Computed properties of Mn4Ni4BiSb3 (P-43m)

Mn4Ni4BiSb3 was derived from MnRhSb (F-43m) by replacing 25% of the Sb by Bi in an ordered pattern, then replacing Rh by Ni.

The geometry is from PBEsol (our DFT code, 420 eV cutoff) under symmetry constraints. Values from the hybrid HSE06 (our DFT code), the machine-learned potential PET-OMat-S and r2SCAN (our DFT code) follow a separate relaxation.

Computing times, on virtual CPUs of a shared AMD EPYC server
Method | k-points | One run
PBEsol (our DFT code) | 5×5×5 | 77 s on 1 CPU
r2SCAN (our DFT code) | 5×5×5 | 53 s on 1 CPU
TM (VASP) | 5×5×5 | not given
HSE06 (our DFT code) | 5×5×5 | 76 s on 12 CPUs
PET-OMat-S | n/a | under 1 s on 1 CPU
PBEsol+DMFT (w2dynamics) | 6×6×6 | not given
One run is the wall time to compute the 12-atom cell from scratch, at fixed geometry with those k-points, plus any analysis of its bands, orbitals and charges, which differs between methods. DMFT's k-points and times are for primitive cells, which can have fewer atoms, and one run covers its bands and all the iterations of its loop.

The formation energy's elemental references include antiferromagnetic fcc Mn. HSE06 tends to make a metal's bands too wide and its moments too large, so a GGA is often nearer to measurement. The density of states is a broadened average over interpolated bands, and can be 20% or more from the value at the Fermi level itself. Bulk Mn4Ni4BiSb3 was computed with parallel spins. At its relaxed geometry under PBEsol, the lower of two antiparallel starts ends about 120 meV per magnetic atom higher, and no other order was tried.

Property | PBEsol | HSE06 | PET-OMat-S | r2SCAN
Formation energy (eV/atom) | −0.094 | −0.394 | −0.143 | −0.320
Spin moment per atom (μB) | 1.33 | 1.40 | n/a | 1.36
Volume per atom (Å³) | 16.74 | 17.76 | 17.61 | 17.39
Bulk modulus (GPa) | 123 | n/a | 95 | 105
Density of states within 0.4 eV of E_F (states/eV per atom) | 0.28 | 0.28 | n/a | 0.29
Shear modulus (GPa) | 52 | n/a | 48 | 52
Debye temperature from elasticity (K) | 323 | n/a | 310 | 323

It has no band gap in PBEsol. It has none in HSE06 either. Dynamical mean-field theory (PBEsol+DMFT in w2dynamics; U = 6 eV and J = 0.76 eV on Mn d; U = 8.5 eV and J = 0.93 eV on Ni d; a static U of 2 eV on Sb p) describes the paramagnet at 600 K. Such results depend on U and J, and some true Mott insulators stay metals. The paramagnet is a bad metal, in which d electrons of Mn scatter too strongly to form quasiparticles, so it has no mass enhancement. It has unscreened d moments of up to 3.7 μB.

At 0 K, PBEsol finds no imaginary vibration at the zone centre.

The crystal is cubic (P-43m). Its primitive cell in extended XYZ format, in Å:
12
Lattice="0 0 5.857 5.857 0 0 0 5.857 0" pbc="T T T"
Mn 0 0 0
Mn 2.928 2.928 0
Mn 0 2.928 2.928
Mn 2.928 0 2.928
Ni 4.422 4.422 4.422
Ni 1.435 1.435 4.422
Ni 4.422 1.435 1.435
Ni 1.435 4.422 1.435
Bi 2.928 2.928 2.928
Sb 0 0 2.928
Sb 2.928 0 0
Sb 0 2.928 0